Relaxed structures: LiCdPO4

In LiCdPO4, every Cd atom was replaced by Mg, Mn, Zn or Hg. Each began in the structure of LiCdPO4, and the atoms and the lattice relaxed within its symmetry.

LiMgPO4 (Pnma), relaxed in PBEsol (VASP):
{"group": "Pnma", "cell": {"a": 10.135, "b": 5.891, "c": 4.683}, "sites": [["Li", "4b", 0, 0, 0.5], ["Mg", "4c", 0.2228, 0.25, 0.0167], ["O", "4c", 0.0482, 0.25, 0.7991], ["O", "4c", 0.1002, 0.75, 0.7548], ["O", "8d", 0.1663, 0.5425, 0.2204], ["P", "4c", 0.0943, 0.75, 0.0819]]}

LiHgPO4 (Pnma), held on the lattice of LiCdPO4, relaxed in PBEsol (VASP):
{"group": "Pnma", "cell": {"a": 10.763, "b": 6.288, "c": 4.792}, "sites": [["Hg", "4c", 0.2164, 0.25, 0.0608], ["Li", "4b", 0, 0, 0.5], ["O", "4c", 0.0483, 0.25, 0.7562], ["O", "4c", 0.0816, 0.75, 0.7893], ["O", "8d", 0.1508, 0.5544, 0.2416], ["P", "4c", 0.0826, 0.75, 0.1083]]}
